Crystal record: V6GeSn5 (P3m1)

This crystal was modelled from Si6GeSn5 (P3m1; itself made from Si by substitution) by replacing Si by V.

How was it computed?
r2SCAN: meta-GGA DFT (our DFT code), gave the structure
MS-B86bl: meta-GGA DFT (VASP), at the r2SCAN geometry

Computing times, on virtual CPUs of a shared AMD EPYC server
Method | k-points | One run
r2SCAN (our DFT code) | 8×8×2 | 2.5 min on 1 CPU
r2SCAN (GPAW) | 8×8×2 | not given
MS-B86bl (VASP) | 8×8×2 | not given
r2SCAN+rVV10 (our DFT code) | 8×8×2 | 4.6 min on 8 CPUs
HSE06 (VASP) | 5×5×1 | not given
One run is the wall time to compute the 12-atom cell from scratch, at fixed geometry with those k-points, plus any analysis of its bands, orbitals and charges, which differs between methods.

An atom moved by 1.4 Å as the cell relaxed, so its bonds may not be those that it was built with. A machine-learned potential finds that this structure, once disturbed, distorts and gains at least 655 meV per atom. r2SCAN tends to overstate a metal's moments. MS-B86bl is a meta-GGA “made simple”, meant for molecules on metals. The density of states is a broadened average over interpolated bands, and can be 20% or more from the value at the Fermi level itself. Bulk V6GeSn5 was computed with parallel spins. At its relaxed geometry under PBEsol, one antiparallel start ends within 15 meV per magnetic atom, so the true order is left open. That test may not hold for r2SCAN, which finds much larger moments. A review of the runs doubts the spin moment per atom and density of states from r2SCAN+rVV10 (our DFT code) and MS-B86bl (VASP), as the run may have ended in a false, metastable or unconverged electronic or spin state.

What does the calculation predict?
Property | Method and value
Spin moment per atom (μB) | MS-B86bl gives 0.31
Density of states within 0.4 eV of E_F (states/eV per atom) | MS-B86bl gives 0.81

Local-orbital PBEsol in the program CP2K disagrees on the spin moment per atom, giving 0.07 μB. The hybrid HSE06 in our DFT code has no result, as its electronic state failed the program's own checks. The hybrid HISS in our DFT code has no result, as its electronic state failed the program's own checks.

What is known of its stability?
In r2SCAN it is unstable against its elements.

Where are the atoms?
data_V6GeSn5
_symmetry_space_group_name_H-M 'P3m1'
_symmetry_Int_Tables_number 156
_cell_length_a 4.266
_cell_length_b 4.266
_cell_length_c 18.724
_cell_angle_alpha 90
_cell_angle_beta 90
_cell_angle_gamma 120
loop_
_atom_site_label
_atom_site_fract_x
_atom_site_fract_y
_atom_site_fract_z
V1 0 0 0.0506
V2 0.3333 0.6667 0.1222
V3 0.3333 0.6667 0.5915
V4 0.3333 0.6667 0.6876
V5 0 0 0.6542
V6 0 0 0.7504
Ge1 0.3333 0.6667 0.2774
Sn1 0 0 0.1908
Sn2 0 0 0.3567
Sn3 0 0 0.5131
Sn4 0.3333 0.6667 0.8286
Sn5 0.3333 0.6667 0.9769